Computed properties of Zr4B2TeSe (P-6m2)

Zr4B2TeSe was modelled from Zr4C2TeSe (P-6m2) by replacing C by B.

Our DFT code relaxed the cell in r2SCAN, with our DFT code's soft PAW datasets, plane waves to 500 eV, Gaussian smearing of 0.1 eV. A copy was also relaxed with the hybrid HSE06 (our DFT code) and PBEsol (our DFT code).

Computing times, on virtual CPUs of a shared AMD EPYC server
Method | k-points | One run
r2SCAN (our DFT code) | 12×12×3 | 48 s on 1 CPU
PBEsol (our DFT code) | 12×12×3 | 30 s on 1 CPU
TPSS (VASP) | 12×12×3 | not given
HSE06 (our DFT code) | 10×10×3 | 80 s on 6 CPUs
HISS (our DFT code) | 10×10×3 | 76 s on 6 CPUs
One run is the wall time to compute the 8-atom cell from scratch, at fixed geometry with those k-points, plus any analysis of its bands, orbitals and charges, which differs between methods.

The resistivity is only the part that phonons cause in a perfect, ordered crystal, by the Boltzmann equation with harmonic phonons and no thermal expansion. In tests, half of 74 compounds measured 1.1 to 2 times r2SCAN's value, or 1.2 to 2.1 times PBEsol's, in part from their defects. A quarter measured more, carbides often several times as much, and a few about a third less than was computed. The mean over directions is the inverse of the mean conductivity, and is near a polycrystal's value. HSE06 tends to make a metal's bands too wide and its moments too large, so a GGA is often nearer to measurement. The density of states is a broadened average over interpolated bands, and can be 20% or more from the value at the Fermi level itself.

Formation energy (eV/atom): r2SCAN gives −1.098, HSE06 gives −1.113, PBEsol gives −1.015
Volume per atom (Å³): r2SCAN gives 18.49, HSE06 gives 18.20, PBEsol gives 17.84
Resistivity from phonons at 300 K (mean over directions), in μΩ cm: r2SCAN gives 40.3, PBEsol gives 40.5
Bulk modulus (GPa): PBEsol gives 135
Density of states at E_F (states/eV per atom): r2SCAN gives 0.46, HSE06 gives 0.39, PBEsol gives 0.51

It has no band gap in r2SCAN, and the states at the Fermi level are mainly Zr d. It has none in HSE06 or HISS either.

At 0 K, r2SCAN finds no imaginary vibration in a supercell of 256 atoms.

The crystal is hexagonal (P-6m2). Its primitive cell in extended XYZ format, in Å:
8
Lattice="3.6175 0 0 -1.8087 3.1328 0 0 0 13.0506" pbc="T T T"
B 1.809 1.044 3.371
B 1.809 1.044 9.68
Se 0 2.089 6.525
Zr 0 0 4.637
Zr 0 0 8.414
Zr 0 2.089 2.106
Zr 0 2.089 10.944
Te 0 0 0